Crystal record: Rb2CdZnP2 (P-6m2)

This crystal was derived from Rb2CdZnSb2 (P-6m2) by replacing Sb by P.

We optimised the atoms and lattice with plane-wave r2SCAN in VASP, keeping the symmetry. For comparison we relaxed it with the hybrid HSE06 (VASP).

Computing times, on virtual CPUs of a shared Intel Xeon server
Method | k-points | One run
r2SCAN (VASP) | 7×7×3 | not given
r2SCAN (GPAW) | 7×7×3 | 2.3 min on 2 CPUs
HSE06 (VASP) | 4×4×2 | not given
PBEsol0 (VASP) | 4×4×2 | not given
One run is the wall time to compute the 6-atom cell from scratch, at fixed geometry with those k-points, plus any analysis of its bands, orbitals and charges, which differs between methods. Semilocal runs correct the energies, forces and stresses of HSE06 (VASP) and PBEsol0 (VASP) for a coarse k-mesh, and a single run's time leaves them out.

The formation energy's elemental references include orthorhombic P. For the thermal conductivity, force constants were fitted to randomly displaced supercells, with k-meshes of their own, for the phonons' Boltzmann equation with three-phonon, four-phonon and isotope scattering. The crystal is perfect, ordered and at its 0 K volume, and conduction and scattering by electrons are left out. With r2SCAN or PBEsol, half of about 90 measured crystals came within a fifth and nine in ten within a factor of 2, not counting the softest and most anharmonic, for which no value is given. Heat that tunnels between modes is added, by Wigner's formula. Where no program gave Born charges under r2SCAN, PBEsol's were used, which in eleven tests changed a value by up to 4%. Where vibrations are sensitive to thermal motion, as here, PBEsol has typically come out a sixth too low. A random alloy can conduct several times less than an ordered one, and tens of times less if its masses differ widely. The HSE06 k-mesh is coarse, which can put its gap about 0.1 eV off.

The crystal is hexagonal (P-6m2). Its primitive cell in extended XYZ format, in Å:
6
Lattice="4.2706 0 0 -2.1353 3.6984 0 0 0 10.7659" pbc="T T T"
Zn 2.135 1.233 5.383
Rb 0 0 2.718
Rb 0 0 8.048
Cd 0 2.466 0
P 0 2.466 5.383
P 2.135 1.233 0

Band gap (eV): r2SCAN gives 0.46, HSE06 gives 0.82
Formation energy (eV/atom): r2SCAN gives −0.466, HSE06 gives −0.394
Volume per atom (Å³): r2SCAN gives 28.34, HSE06 gives 28.71
Mean lattice thermal conductivity at 300 K (W/(m K)): r2SCAN gives 1.39

In r2SCAN the gap is direct; the valence edge is mainly P p; the conduction edge is mainly P s and Zn s. The hybrid PBEsol0 in the program VASP disagrees on the band gap, giving 1.58 eV. BEEF-vdW typically makes a semiconductor's gap 0.9 eV too narrow. BEEF-vdW in the program VASP disagrees on the band gap, giving 0.00 eV.

At 0 K, PBEsol in the program VASP finds no imaginary vibration at the zone centre.